Relaxed structures: TaNbCN

Hydrostatic pressure was applied to TaNbCN. The atoms and the lattice relaxed at each pressure.

TaNbCN (Cm), at 1.5 GPa, relaxed in PBE (VASP):
{"group": "Cm", "cell": {"a": 7.731, "b": 3.0, "c": 5.195, "beta": 132.06}, "sites": [["C", "2a", 0.0007, 0.5, 0.1714], ["N", "2a", 0.4991, 0.5, 0.6615], ["Nb", "2a", 0.2511, 0.5, 0.0836], ["Ta", "2a", 0.249, 0, 0.5835]]}

TaNbCN (Cm), at 3 GPa, relaxed in PBE (VASP):
{"group": "Cm", "cell": {"a": 7.72, "b": 2.995, "c": 5.186, "beta": 132.05}, "sites": [["C", "2a", 0.0007, 0.5, 0.1713], ["N", "2a", 0.4991, 0.5, 0.6616], ["Nb", "2a", 0.2511, 0.5, 0.0836], ["Ta", "2a", 0.2491, 0, 0.5836]]}

TaNbCN (Cm), at 4.5 GPa, relaxed in PBE (VASP):
{"group": "Cm", "cell": {"a": 7.708, "b": 2.99, "c": 5.177, "beta": 132.03}, "sites": [["C", "2a", 0.0007, 0.5, 0.1713], ["N", "2a", 0.4991, 0.5, 0.6616], ["Nb", "2a", 0.251, 0.5, 0.0835], ["Ta", "2a", 0.2491, 0, 0.5836]]}

TaNbCN (Cm), at 6 GPa, relaxed in PBE (VASP):
{"group": "Cm", "cell": {"a": 7.697, "b": 2.985, "c": 5.168, "beta": 132.02}, "sites": [["C", "2a", 0.0007, 0.5, 0.1712], ["N", "2a", 0.4992, 0.5, 0.6617], ["Nb", "2a", 0.251, 0.5, 0.0835], ["Ta", "2a", 0.2492, 0, 0.5836]]}
